Relaxed structures: Sc5Ga2N7

In Sc5Ga2N7, every Ga atom was replaced by Al or Y. Each began in the structure of Sc5Ga2N7, and the atoms and the lattice relaxed within its symmetry.

Sc5Y2N7 (R-3m), relaxed in PBE (VASP):
{"group": "R-3m", "cell": {"a": 3.277, "c": 56.151}, "sites": [["N", "3a", 0, 0, 0], ["N", "6c", 0, 0, 0.1437], ["N", "6c", 0, 0, 0.2873], ["N", "6c", 0, 0, 0.431], ["Sc", "3b", 0, 0, 0.5], ["Sc", "6c", 0, 0, 0.2126], ["Sc", "6c", 0, 0, 0.3563], ["Y", "6c", 0, 0, 0.0718]]}

Sc5Al2N7 (R-3m), held on the lattice of Sc5Ga2N7, relaxed in PBE (VASP):
{"group": "R-3m", "cell": {"a": 3.166, "c": 53.351}, "sites": [["Al", "6c", 0, 0, 0.0709], ["N", "3a", 0, 0, 0], ["N", "6c", 0, 0, 0.1419], ["N", "6c", 0, 0, 0.2838], ["N", "6c", 0, 0, 0.4257], ["Sc", "3b", 0, 0, 0.5], ["Sc", "6c", 0, 0, 0.2163], ["Sc", "6c", 0, 0, 0.3582]]}
